Relaxed structures: GeTe

The outermost plane of Ge on both faces of a (11-20) film of GeTe was replaced by Cd, Sn or Pb. The film has 12 atoms in its cell. They relaxed, at the in-plane lattice that an earlier step gave it.

A (11-20) film of GeTe, about 13 Å thick, with Cd for the outermost Ge, relaxed in PBE (GPAW):
12
Lattice="6.0662 0.013 0 -0.2107 4.355 0 0 0 23.8025" pbc="T T F"
Te -0.11 2.299 6.212
Cd 3.365 2.293 7.223
Ge 6.036 0.116 8.104
Te 2.654 0.088 8.777
Te 5.651 2.27 10.743
Ge 2.806 2.237 11.222
Ge 5.944 0.066 12.581
Te 2.723 0.086 13.06
Te 5.582 2.272 15.025
Ge 2.897 2.287 15.699
Cd 0.437 0.109 16.58
Te 3.029 0.128 17.59

A (11-20) film of GeTe, about 13 Å thick, with Pb for the outermost Ge, relaxed in PBE (GPAW):
12
Lattice="6.0662 0.013 0 -0.2107 4.355 0 0 0 23.8025" pbc="T T F"
Te 5.863 2.26 6.376
Pb 2.859 2.307 6.724
Ge 6.013 0.078 8.259
Te 2.89 0.132 8.813
Te 5.834 2.287 10.763
Ge 3.009 2.253 11.189
Ge 0.082 0.069 12.614
Te 2.907 0.103 13.04
Te 5.818 2.316 14.989
Ge 2.875 2.249 15.543
Pb 5.997 0.136 17.078
Te 2.935 0.076 17.426
